Relaxed structures: Pt2Ge2TeS

Hydrostatic pressure was applied to Pt2Ge2TeS. The atoms and the lattice relaxed at each pressure.

Pt2Ge2TeS (P21), relaxed in LDA (VASP):
{"group": "P2_1", "cell": {"a": 6.044, "b": 6.049, "c": 6.051, "beta": 91.98}, "sites": [["Ge", "2a", 0.1284, 0.6241, 0.8798], ["Ge", "2a", 0.3879, 0.3855, 0.3575], ["Pt", "2a", 0.0007, 0.491, 0.2335], ["Pt", "2a", 0.4886, 0.5043, 0.752], ["S", "2a", 0.3844, 0.1154, 0.8672], ["Te", "2a", 0.1225, 0.8796, 0.3734]]}

Pt2Ge2TeS (P21), relaxed in vdW-DF3-opt2 (Quantum ESPRESSO):
{"group": "P2_1", "cell": {"a": 6.114, "b": 6.123, "c": 6.12, "beta": 91.8}, "sites": [["Ge", "2a", 0.1275, 0.1234, 0.3786], ["Ge", "2a", 0.3889, 0.8865, 0.857], ["Pt", "2a", 0.0038, 0.9889, 0.7322], ["Pt", "2a", 0.4874, 0.0068, 0.2493], ["S", "2a", 0.3843, 0.615, 0.3669], ["Te", "2a", 0.122, 0.3794, 0.8731]]}

Pt2Ge2TeS (P21), relaxed in HSE06 (our DFT code):
{"group": "P2_1", "cell": {"a": 6.081, "b": 6.094, "c": 6.091, "beta": 91.66}, "sites": [["Ge", "2a", 0.1268, 0.1233, 0.3779], ["Ge", "2a", 0.3894, 0.8873, 0.8566], ["Pt", "2a", 0.0024, 0.9908, 0.7343], ["Pt", "2a", 0.4893, 0.0053, 0.2503], ["S", "2a", 0.3842, 0.6143, 0.3665], ["Te", "2a", 0.1215, 0.3791, 0.8732]]}

Pt2Ge2TeS (P21), relaxed in PBE0-1/3+SOC (our DFT code):
{"group": "P2_1", "cell": {"a": 6.054, "b": 6.067, "c": 6.065, "beta": 91.6}, "sites": [["Ge", "2a", 0.1265, 0.1234, 0.3779], ["Ge", "2a", 0.389, 0.887, 0.8568], ["Pt", "2a", 0.0018, 0.9914, 0.7349], ["Pt", "2a", 0.4898, 0.0046, 0.2511], ["S", "2a", 0.3843, 0.6143, 0.3663], ["Te", "2a", 0.1211, 0.3793, 0.8728]]}

Pt2Ge2TeS (P21), relaxed in AM05 (SIESTA):
{"group": "P2_1", "cell": {"a": 6.097, "b": 6.099, "c": 6.102, "beta": 92.35}, "sites": [["Ge", "2a", 0.1297, 0.6244, 0.8811], ["Ge", "2a", 0.3871, 0.3847, 0.3576], ["Pt", "2a", 0.0005, 0.9907, 0.7681], ["Pt", "2a", 0.4878, 0.504, 0.7534], ["S", "2a", 0.3841, 0.1164, 0.8681], ["Te", "2a", 0.1233, 0.8797, 0.3743]]}

Pt2Ge2TeS (P21), at 5 GPa, relaxed in r2SCAN (our DFT code):
{"group": "P2_1", "cell": {"a": 6.042, "b": 6.052, "c": 6.052, "beta": 91.74}, "sites": [["Ge", "2a", 0.1268, 0.123, 0.3782], ["Ge", "2a", 0.3895, 0.8869, 0.8566], ["Pt", "2a", 0.0036, 0.9898, 0.7336], ["Pt", "2a", 0.4883, 0.0061, 0.2493], ["S", "2a", 0.3845, 0.6147, 0.3663], ["Te", "2a", 0.1216, 0.3795, 0.873]]}

Pt2Ge2TeS (P21), at 5 GPa, relaxed in PBEsol (our DFT code):
{"group": "P2_1", "cell": {"a": 6.008, "b": 6.008, "c": 6.013, "beta": 92.24}, "sites": [["Ge", "2a", 0.1291, 0.6242, 0.8805], ["Ge", "2a", 0.3878, 0.3852, 0.3575], ["Pt", "2a", 0.0002, 0.9915, 0.7664], ["Pt", "2a", 0.4887, 0.5034, 0.7527], ["S", "2a", 0.3845, 0.1159, 0.867], ["Te", "2a", 0.123, 0.8799, 0.374]]}

Pt2Ge2TeS (P21), at 5 GPa, relaxed in vdW-DF3-opt2 (Quantum ESPRESSO):
{"group": "P2_1", "cell": {"a": 6.043, "b": 6.046, "c": 6.048, "beta": 92.08}, "sites": [["Ge", "2a", 0.1281, 0.6234, 0.8793], ["Ge", "2a", 0.3886, 0.3859, 0.3572], ["Pt", "2a", 0.0026, 0.4895, 0.2323], ["Pt", "2a", 0.4874, 0.5057, 0.7503], ["S", "2a", 0.3845, 0.1156, 0.8667], ["Te", "2a", 0.1224, 0.8799, 0.3736]]}

Pt2Ge2TeS (P21), at 5 GPa, relaxed in r2SCAN+SOC (our DFT code):
{"group": "P2_1", "cell": {"a": 6.039, "b": 6.048, "c": 6.047, "beta": 91.72}, "sites": [["Ge", "2a", 0.127, 0.1233, 0.3784], ["Ge", "2a", 0.389, 0.8865, 0.857], ["Pt", "2a", 0.003, 0.9901, 0.7338], ["Pt", "2a", 0.4885, 0.0057, 0.2499], ["S", "2a", 0.3844, 0.6148, 0.3663], ["Te", "2a", 0.1215, 0.3796, 0.8728]]}

Pt2Ge2TeS (P21), at 5 GPa, relaxed in HSE06 (our DFT code):
{"group": "P2_1", "cell": {"a": 6.015, "b": 6.023, "c": 6.024, "beta": 91.91}, "sites": [["Ge", "2a", 0.1273, 0.6234, 0.8786], ["Ge", "2a", 0.389, 0.3866, 0.3568], ["Pt", "2a", 0.0013, 0.4913, 0.2343], ["Pt", "2a", 0.4893, 0.5042, 0.7514], ["S", "2a", 0.3844, 0.115, 0.8664], ["Te", "2a", 0.122, 0.8795, 0.3736]]}

Pt2Ge2TeS (P21), at 5 GPa, relaxed in PBE0-1/3+SOC (our DFT code):
{"group": "P2_1", "cell": {"a": 5.991, "b": 6.0, "c": 6.002, "beta": 91.84}, "sites": [["Ge", "2a", 0.1269, 0.6235, 0.8787], ["Ge", "2a", 0.3887, 0.3863, 0.357], ["Pt", "2a", 0.0007, 0.4919, 0.2349], ["Pt", "2a", 0.4897, 0.5036, 0.7521], ["S", "2a", 0.3844, 0.115, 0.8662], ["Te", "2a", 0.1216, 0.8797, 0.3731]]}

Pt2Ge2TeS (P21), at 5 GPa, relaxed in AM05 (SIESTA):
{"group": "P2_1", "cell": {"a": 6.032, "b": 6.026, "c": 6.034, "beta": 92.63}, "sites": [["Ge", "2a", 0.1307, 0.1247, 0.3821], ["Ge", "2a", 0.387, 0.8842, 0.8574], ["Pt", "2a", 0.0013, 0.4911, 0.2682], ["Pt", "2a", 0.4877, 0.0029, 0.254], ["S", "2a", 0.3843, 0.6168, 0.3677], ["Te", "2a", 0.1236, 0.3803, 0.8746]]}

Pt2Ge2TeS (P21), at 10 GPa, relaxed in r2SCAN (our DFT code):
{"group": "P2_1", "cell": {"a": 5.983, "b": 5.989, "c": 5.992, "beta": 91.98}, "sites": [["Ge", "2a", 0.1273, 0.6231, 0.8788], ["Ge", "2a", 0.3892, 0.3864, 0.3567], ["Pt", "2a", 0.0026, 0.4902, 0.2336], ["Pt", "2a", 0.4884, 0.5052, 0.7502], ["S", "2a", 0.3846, 0.1153, 0.8662], ["Te", "2a", 0.122, 0.8798, 0.3734]]}

Pt2Ge2TeS (P21), at 10 GPa, relaxed in PBEsol (our DFT code):
{"group": "P2_1", "cell": {"a": 5.951, "b": 5.947, "c": 5.957, "beta": 92.49}, "sites": [["Ge", "2a", 0.1297, 0.1242, 0.3812], ["Ge", "2a", 0.3875, 0.8847, 0.8575], ["Pt", "2a", 0.001, 0.4919, 0.2665], ["Pt", "2a", 0.4887, 0.0026, 0.2533], ["S", "2a", 0.3848, 0.6163, 0.3668], ["Te", "2a", 0.1233, 0.3803, 0.8744]]}

Pt2Ge2TeS (P21), at 10 GPa, relaxed in vdW-DF3-opt2 (Quantum ESPRESSO):
{"group": "P2_1", "cell": {"a": 5.983, "b": 5.981, "c": 5.988, "beta": 92.33}, "sites": [["Ge", "2a", 0.1287, 0.1234, 0.38], ["Ge", "2a", 0.3884, 0.8854, 0.8571], ["Pt", "2a", 0.0017, 0.99, 0.7323], ["Pt", "2a", 0.4875, 0.0048, 0.251], ["S", "2a", 0.3847, 0.616, 0.3665], ["Te", "2a", 0.1227, 0.3803, 0.874]]}

Pt2Ge2TeS (P21), at 10 GPa, relaxed in r2SCAN+SOC (our DFT code):
{"group": "P2_1", "cell": {"a": 5.98, "b": 5.986, "c": 5.987, "beta": 91.94}, "sites": [["Ge", "2a", 0.1275, 0.6234, 0.879], ["Ge", "2a", 0.3887, 0.386, 0.3571], ["Pt", "2a", 0.0019, 0.4906, 0.2339], ["Pt", "2a", 0.4886, 0.5048, 0.7508], ["S", "2a", 0.3846, 0.1153, 0.8662], ["Te", "2a", 0.1219, 0.8799, 0.3731]]}

Pt2Ge2TeS (P21), at 10 GPa, relaxed in HSE06 (our DFT code):
{"group": "P2_1", "cell": {"a": 5.959, "b": 5.963, "c": 5.967, "beta": 92.13}, "sites": [["Ge", "2a", 0.1279, 0.6235, 0.8793], ["Ge", "2a", 0.3887, 0.3861, 0.3568], ["Pt", "2a", 0.0004, 0.4917, 0.2343], ["Pt", "2a", 0.4894, 0.5034, 0.7521], ["S", "2a", 0.3846, 0.1155, 0.8664], ["Te", "2a", 0.1223, 0.8798, 0.3739]]}

Pt2Ge2TeS (P21), at 10 GPa, relaxed in PBE0-1/3+SOC (our DFT code):
{"group": "P2_1", "cell": {"a": 5.938, "b": 5.943, "c": 5.947, "beta": 92.04}, "sites": [["Ge", "2a", 0.1275, 0.6236, 0.8792], ["Ge", "2a", 0.3884, 0.3859, 0.3571], ["Pt", "2a", 0.0001, 0.9922, 0.7651], ["Pt", "2a", 0.4898, 0.5029, 0.7527], ["S", "2a", 0.3846, 0.1154, 0.8662], ["Te", "2a", 0.1219, 0.88, 0.3734]]}

Pt2Ge2TeS (P21), at 10 GPa, relaxed in AM05 (SIESTA):
{"group": "P2_1", "cell": {"a": 5.974, "b": 5.964, "c": 5.978, "beta": 92.9}, "sites": [["Ge", "2a", 0.1315, 0.1244, 0.3828], ["Ge", "2a", 0.3868, 0.8838, 0.8568], ["Pt", "2a", 0.0021, 0.4915, 0.2681], ["Pt", "2a", 0.488, 0.0021, 0.2544], ["S", "2a", 0.3846, 0.6173, 0.3674], ["Te", "2a", 0.1235, 0.3808, 0.875]]}

Pt2Ge2TeS (P21), at 20 GPa, relaxed in r2SCAN (our DFT code):
{"group": "P2_1", "cell": {"a": 5.888, "b": 5.886, "c": 5.895, "beta": 92.39}, "sites": [["Ge", "2a", 0.1283, 0.1231, 0.3799], ["Ge", "2a", 0.3888, 0.8857, 0.8567], ["Pt", "2a", 0.0009, 0.9911, 0.7336], ["Pt", "2a", 0.4885, 0.0037, 0.2516], ["S", "2a", 0.3849, 0.6159, 0.366], ["Te", "2a", 0.1226, 0.3805, 0.8741]]}

Pt2Ge2TeS (P21), at 20 GPa, relaxed in PBEsol (our DFT code):
{"group": "P2_1", "cell": {"a": 5.859, "b": 5.846, "c": 5.863, "beta": 92.94}, "sites": [["Ge", "2a", 0.1309, 0.1241, 0.3824], ["Ge", "2a", 0.3873, 0.8841, 0.8572], ["Pt", "2a", 0.0022, 0.4925, 0.2666], ["Pt", "2a", 0.4887, 0.0014, 0.2542], ["S", "2a", 0.3854, 0.6167, 0.3663], ["Te", "2a", 0.1238, 0.3812, 0.8752]]}

Pt2Ge2TeS (P21), at 20 GPa, relaxed in LDA (VASP):
{"group": "P2_1", "cell": {"a": 5.84, "b": 5.827, "c": 5.844, "beta": 92.9}, "sites": [["Ge", "2a", 0.1305, 0.1239, 0.3822], ["Ge", "2a", 0.3874, 0.8842, 0.8572], ["Pt", "2a", 0.002, 0.4924, 0.2666], ["Pt", "2a", 0.4886, 0.0016, 0.254], ["S", "2a", 0.3855, 0.6166, 0.3662], ["Te", "2a", 0.1238, 0.3813, 0.875]]}

Pt2Ge2TeS (P21), at 20 GPa, relaxed in vdW-DF3-opt2 (Quantum ESPRESSO):
{"group": "P2_1", "cell": {"a": 5.886, "b": 5.875, "c": 5.889, "beta": 92.79}, "sites": [["Ge", "2a", 0.1298, 0.1234, 0.3812], ["Ge", "2a", 0.3881, 0.8848, 0.8569], ["Pt", "2a", 0.0002, 0.9908, 0.7322], ["Pt", "2a", 0.4876, 0.0034, 0.2521], ["S", "2a", 0.3853, 0.6165, 0.366], ["Te", "2a", 0.1234, 0.3811, 0.8749]]}

Pt2Ge2TeS (P21), at 20 GPa, relaxed in r2SCAN+SOC (our DFT code):
{"group": "P2_1", "cell": {"a": 5.885, "b": 5.883, "c": 5.891, "beta": 92.34}, "sites": [["Ge", "2a", 0.1284, 0.1234, 0.3801], ["Ge", "2a", 0.3883, 0.8853, 0.8571], ["Pt", "2a", 0.0003, 0.9914, 0.7338], ["Pt", "2a", 0.4887, 0.0033, 0.2522], ["S", "2a", 0.385, 0.6159, 0.366], ["Te", "2a", 0.1225, 0.3806, 0.8738]]}

Pt2Ge2TeS (P21), at 20 GPa, relaxed in HSE06 (our DFT code):
{"group": "P2_1", "cell": {"a": 5.867, "b": 5.863, "c": 5.873, "beta": 92.52}, "sites": [["Ge", "2a", 0.129, 0.1235, 0.3804], ["Ge", "2a", 0.3882, 0.8854, 0.8568], ["Pt", "2a", 0.001, 0.4924, 0.2659], ["Pt", "2a", 0.4894, 0.0022, 0.2532], ["S", "2a", 0.385, 0.6161, 0.3661], ["Te", "2a", 0.1229, 0.3805, 0.8746]]}

Pt2Ge2TeS (P21), at 20 GPa, relaxed in PBE0-1/3+SOC (our DFT code):
{"group": "P2_1", "cell": {"a": 5.849, "b": 5.848, "c": 5.857, "beta": 92.39}, "sites": [["Ge", "2a", 0.1286, 0.1237, 0.3802], ["Ge", "2a", 0.388, 0.8853, 0.8571], ["Pt", "2a", 0.0014, 0.4928, 0.2652], ["Pt", "2a", 0.4898, 0.0018, 0.2538], ["S", "2a", 0.3849, 0.6159, 0.3661], ["Te", "2a", 0.1224, 0.3805, 0.874]]}

Pt2Ge2TeS (P21), at 20 GPa, relaxed in AM05 (SIESTA):
{"group": "P2_1", "cell": {"a": 5.882, "b": 5.862, "c": 5.883, "beta": 93.36}, "sites": [["Ge", "2a", 0.1329, 0.1244, 0.3844], ["Ge", "2a", 0.3868, 0.8834, 0.8563], ["Pt", "2a", 0.0033, 0.4921, 0.2683], ["Pt", "2a", 0.4881, 0.0007, 0.2549], ["S", "2a", 0.3852, 0.6176, 0.3669], ["Te", "2a", 0.1238, 0.3819, 0.8758]]}
